Relaxed structures: Sc2IrCu

In Sc2IrCu, one Sc atom in 16 was replaced by Zr or W. All runs used one cell of 32 atoms, in which the atoms and the lattice relaxed.

Zr substituting for Sc in Sc2IrCu (Fm-3m), 1 in 16, relaxed in r2SCAN:
{"group": "F-43m", "cell": {"a": 12.906}, "sites": [["Cu", "16e", 0.1253, 0.1253, 0.8747], ["Cu", "16e", 0.126, 0.126, 0.374], ["Ir", "16e", 0.1235, 0.1235, 0.1235], ["Ir", "16e", 0.1251, 0.1251, 0.6251], ["Sc", "4b", 0, 0, 0.5], ["Sc", "4c", 0.25, 0.25, 0.25], ["Sc", "4d", 0.25, 0.25, 0.75], ["Sc", "24f", 0, 0, 0.2519], ["Sc", "24g", 0.0004, 0.25, 0.75], ["Zr", "4a", 0, 0, 0]]}

Zr substituting for Sc in Sc2IrCu (Fm-3m), 1 in 16, relaxed in PBEsol:
{"group": "F-43m", "cell": {"a": 12.809}, "sites": [["Cu", "16e", 0.1254, 0.1254, 0.8746], ["Cu", "16e", 0.126, 0.126, 0.374], ["Ir", "16e", 0.1235, 0.1235, 0.1235], ["Ir", "16e", 0.1251, 0.1251, 0.6251], ["Sc", "4b", 0, 0, 0.5], ["Sc", "4c", 0.25, 0.25, 0.25], ["Sc", "4d", 0.25, 0.25, 0.75], ["Sc", "24f", 0, 0, 0.2518], ["Sc", "24g", 0.0004, 0.25, 0.75], ["Zr", "4a", 0, 0, 0]]}

Zr substituting for Sc in Sc2IrCu (Fm-3m), 1 in 16, relaxed in r2SCAN+SOC:
{"group": "F-43m", "cell": {"a": 12.903}, "sites": [["Cu", "16e", 0.1253, 0.1253, 0.8747], ["Cu", "16e", 0.126, 0.126, 0.374], ["Ir", "16e", 0.1236, 0.1236, 0.1236], ["Ir", "16e", 0.1251, 0.1251, 0.6251], ["Sc", "4b", 0, 0, 0.5], ["Sc", "4c", 0.25, 0.25, 0.25], ["Sc", "4d", 0.25, 0.25, 0.75], ["Sc", "24f", 0, 0, 0.2518], ["Sc", "24g", 0.0004, 0.25, 0.75], ["Zr", "4a", 0, 0, 0]]}

W substituting for Sc in Sc2IrCu (Fm-3m), 1 in 16, relaxed in r2SCAN:
{"group": "F-43m", "cell": {"a": 12.867}, "sites": [["Cu", "16e", 0.121, 0.121, 0.879], ["Cu", "16e", 0.1267, 0.1267, 0.3733], ["Ir", "16e", 0.1173, 0.1173, 0.1173], ["Ir", "16e", 0.1251, 0.1251, 0.6251], ["Sc", "4b", 0, 0, 0.5], ["Sc", "4c", 0.25, 0.25, 0.25], ["Sc", "4d", 0.25, 0.25, 0.75], ["Sc", "24f", 0, 0, 0.252], ["Sc", "24g", 0.0004, 0.25, 0.75], ["W", "4a", 0, 0, 0]]}

W substituting for Sc in Sc2IrCu (Fm-3m), 1 in 16, relaxed in PBEsol:
{"group": "F-43m", "cell": {"a": 12.77}, "sites": [["Cu", "16e", 0.1218, 0.1218, 0.8782], ["Cu", "16e", 0.1264, 0.1264, 0.3736], ["Ir", "16e", 0.1179, 0.1179, 0.1179], ["Ir", "16e", 0.1251, 0.1251, 0.6251], ["Sc", "4b", 0, 0, 0.5], ["Sc", "4c", 0.25, 0.25, 0.25], ["Sc", "4d", 0.25, 0.25, 0.75], ["Sc", "24f", 0, 0, 0.2518], ["Sc", "24g", 0.0002, 0.25, 0.75], ["W", "4a", 0, 0, 0]]}

W substituting for Sc in Sc2IrCu (Fm-3m), 1 in 16, relaxed in r2SCAN+SOC:
{"group": "F-43m", "cell": {"a": 12.864}, "sites": [["Cu", "16e", 0.1209, 0.1209, 0.8791], ["Cu", "16e", 0.1266, 0.1266, 0.3734], ["Ir", "16e", 0.1174, 0.1174, 0.1174], ["Ir", "16e", 0.1251, 0.1251, 0.6251], ["Sc", "4b", 0, 0, 0.5], ["Sc", "4c", 0.25, 0.25, 0.25], ["Sc", "4d", 0.25, 0.25, 0.75], ["Sc", "24f", 0, 0, 0.252], ["Sc", "24g", 0.0004, 0.25, 0.75], ["W", "4a", 0, 0, 0]]}
